Relaxed structures: IrRh2NiAl4

One point defect at a time was put into IrRh2NiAl4: Ir vacancy; Ni-on-Ir antisite. The perfect cell has 32 atoms. Its lattice was held, and the atoms relaxed.

IrRh2NiAl4 (R-3m), relaxed in PBEsol:
{"group": "R-3m", "cell": {"a": 4.183, "c": 20.491}, "sites": [["Al", "6c", 0, 0, 0.1232], ["Al", "6c", 0, 0, 0.3736], ["Ir", "3b", 0, 0, 0.5], ["Ni", "3a", 0, 0, 0], ["Rh", "6c", 0, 0, 0.2506]]}

A neutral Ir vacancy in IrRh2NiAl4 (R-3m), 32-atom cell, relaxed in r2SCAN:
{"group": "R-3m", "cell": {"a": 8.377, "c": 20.522}, "sites": [["Al", "6c", 0, 0, 0.1219], ["Al", "6c", 0, 0, 0.3754], ["Al", "18h", 0.0014, 0.5007, 0.8741], ["Al", "18h", 0.0103, 0.5052, 0.6249], ["Ir", "9e", 0, 0.5, 0], ["Ni", "3b", 0, 0, 0.5], ["Ni", "9d", 0, 0.5, 0.5], ["Rh", "6c", 0, 0, 0.2481], ["Rh", "18h", 0.0036, 0.5018, 0.2481]]}

A neutral Ir vacancy in IrRh2NiAl4 (R-3m), 32-atom cell, relaxed in PBEsol:
{"group": "R-3m", "cell": {"a": 8.365, "c": 20.491}, "sites": [["Al", "6c", 0, 0, 0.1219], ["Al", "6c", 0, 0, 0.3754], ["Al", "18h", 0.0019, 0.501, 0.874], ["Al", "18h", 0.0109, 0.5055, 0.6249], ["Ir", "9e", 0, 0.5, 0], ["Ni", "3b", 0, 0, 0.5], ["Ni", "9d", 0, 0.5, 0.5], ["Rh", "6c", 0, 0, 0.2484], ["Rh", "18h", 0.0041, 0.5021, 0.2483]]}

A neutral Ni-on-Ir antisite in IrRh2NiAl4 (R-3m), 32-atom cell, relaxed in r2SCAN:
{"group": "R-3m", "cell": {"a": 8.377, "c": 20.522}, "sites": [["Al", "6c", 0, 0, 0.1247], ["Al", "6c", 0, 0, 0.3765], ["Al", "18h", 0.0003, 0.5001, 0.1263], ["Al", "18h", 0.0038, 0.5019, 0.624], ["Ir", "9e", 0, 0.5, 0], ["Ni", "3a", 0, 0, 0], ["Ni", "3b", 0, 0, 0.5], ["Ni", "9d", 0, 0.5, 0.5], ["Rh", "6c", 0, 0, 0.2488], ["Rh", "18h", 0.001, 0.5005, 0.7505]]}

A neutral Ni-on-Ir antisite in IrRh2NiAl4 (R-3m), 32-atom cell, relaxed in PBEsol:
{"group": "R-3m", "cell": {"a": 8.365, "c": 20.491}, "sites": [["Al", "6c", 0, 0, 0.1248], ["Al", "6c", 0, 0, 0.3766], ["Al", "18h", 0, 0.5, 0.1265], ["Al", "18h", 0.0039, 0.502, 0.6238], ["Ir", "9e", 0, 0.5, 0], ["Ni", "3a", 0, 0, 0], ["Ni", "3b", 0, 0, 0.5], ["Ni", "9d", 0, 0.5, 0.5], ["Rh", "6c", 0, 0, 0.249], ["Rh", "18h", 0.0007, 0.5003, 0.7503]]}
